Crystal record: Sc4AuAg2Al (R-3m)

This crystal was built from Sc4AuAg2In (R-3m) by replacing In by Al.

How was it computed?
r2SCAN: meta-GGA DFT, gave the structure
HSE06: hybrid DFT, relaxed for itself
PBEsol: plane-wave DFT, relaxed for itself

Computing times, on virtual CPUs of a shared AMD EPYC server
Method | k-points | One run
r2SCAN | 8×8×8 | 68 s on 1 CPU
PBEsol | 8×8×8 | 48 s on 1 CPU
r2SCAN+SOC | 8×8×8 | 80 s on 2 CPUs
HSE06 | 7×7×7 | 37 s on 8 CPUs
One run is the wall time to compute the 8-atom cell from scratch, at fixed geometry with those k-points, plus any analysis of its bands, orbitals and charges, which differs between methods.

HSE06 tends to make a metal's bands too wide and its moments too large, so a GGA is often nearer to measurement. The density of states is a broadened average over interpolated bands, and can be 20% or more from the value at the Fermi level itself.

Where are the atoms?
data_Sc4AuAg2Al
_symmetry_space_group_name_H-M 'R-3m'
_symmetry_Int_Tables_number 166
_cell_length_a 4.811
_cell_length_b 4.811
_cell_length_c 23.597
_cell_angle_alpha 90
_cell_angle_beta 90
_cell_angle_gamma 120
loop_
_atom_site_label
_atom_site_fract_x
_atom_site_fract_y
_atom_site_fract_z
Sc1 0 0 0.1215
Sc2 0 0 0.3726
Ag1 0 0 0.2423
Al1 0 0 0.5
Au1 0 0 0

What does the calculation predict?
Property | Method and value
Formation energy (eV/atom) | r2SCAN gives −0.506, HSE06 gives −0.507, PBEsol gives −0.491
Volume per atom (Å³) | r2SCAN gives 19.71, HSE06 gives 19.89, PBEsol gives 19.20
Bulk modulus (GPa) | r2SCAN gives 94, HSE06 gives 91, PBEsol gives 95
Density of states at E_F (states/eV per atom) | r2SCAN gives 0.72, HSE06 gives 0.56, PBEsol gives 0.85
Shear modulus (GPa) | r2SCAN gives 37, HSE06 gives 41, PBEsol gives 35
Debye temperature from elasticity (K) | r2SCAN gives 293, HSE06 gives 310, PBEsol gives 287

It has no band gap in r2SCAN, and the states at the Fermi level are mainly Sc d. It has none in HSE06 either.

What is known of its stability?
At 0 K, PBEsol finds no imaginary vibration at the zone centre.